Relaxed structures: Nb5Mn4Ru

In Nb5Mn4Ru, every Ru atom was replaced by Co, Ni or Rh. Each began in the structure of Nb5Mn4Ru, and the atoms and the lattice relaxed within its symmetry.

Nb5Mn4Ru (P4/mmm), relaxed in LDA (Quantum ESPRESSO):
{"group": "P4/mmm", "cell": {"a": 3.021, "c": 15.183}, "sites": [["Mn", "2h", 0.5, 0.5, 0.0984], ["Mn", "2h", 0.5, 0.5, 0.2964], ["Nb", "1a", 0, 0, 0], ["Nb", "2g", 0, 0, 0.1965], ["Nb", "2g", 0, 0, 0.3921], ["Ru", "1d", 0.5, 0.5, 0.5]]}

Nb5Mn4Ru (P4/mmm), relaxed in SCAN+rVV10 (VASP):
{"group": "P4/mmm", "cell": {"a": 3.059, "c": 15.344}, "sites": [["Mn", "2h", 0.5, 0.5, 0.0993], ["Mn", "2h", 0.5, 0.5, 0.2978], ["Nb", "1a", 0, 0, 0], ["Nb", "2g", 0, 0, 0.197], ["Nb", "2g", 0, 0, 0.393], ["Ru", "1d", 0.5, 0.5, 0.5]]}

Nb5Mn4Ni (P4/mmm), relaxed in PBEsol (VASP):
{"group": "P4/mmm", "cell": {"a": 3.027, "c": 15.169}, "sites": [["Mn", "2h", 0.5, 0.5, 0.0994], ["Mn", "2h", 0.5, 0.5, 0.2992], ["Nb", "1a", 0, 0, 0], ["Nb", "2g", 0, 0, 0.1996], ["Nb", "2g", 0, 0, 0.3976], ["Ni", "1d", 0.5, 0.5, 0.5]]}

Nb5Mn4Rh (P4/mmm), relaxed in PBEsol (VASP):
{"group": "P4/mmm", "cell": {"a": 3.003, "c": 15.75}, "sites": [["Mn", "2h", 0.5, 0.5, 0.0963], ["Mn", "2h", 0.5, 0.5, 0.2895], ["Nb", "1a", 0, 0, 0], ["Nb", "2g", 0, 0, 0.1935], ["Nb", "2g", 0, 0, 0.3868], ["Rh", "1d", 0.5, 0.5, 0.5]]}

Nb5Mn4Rh (P4/mmm), relaxed in LDA (Quantum ESPRESSO):
{"group": "P4/mmm", "cell": {"a": 2.978, "c": 15.653}, "sites": [["Mn", "2h", 0.5, 0.5, 0.0963], ["Mn", "2h", 0.5, 0.5, 0.2889], ["Nb", "1a", 0, 0, 0], ["Nb", "2g", 0, 0, 0.1933], ["Nb", "2g", 0, 0, 0.3864], ["Rh", "1d", 0.5, 0.5, 0.5]]}

Nb5Mn4Rh (P4/mmm), relaxed in SCAN+rVV10 (VASP):
{"group": "P4/mmm", "cell": {"a": 3.036, "c": 15.61}, "sites": [["Mn", "2h", 0.5, 0.5, 0.0971], ["Mn", "2h", 0.5, 0.5, 0.2922], ["Nb", "1a", 0, 0, 0], ["Nb", "2g", 0, 0, 0.1946], ["Nb", "2g", 0, 0, 0.3883], ["Rh", "1d", 0.5, 0.5, 0.5]]}
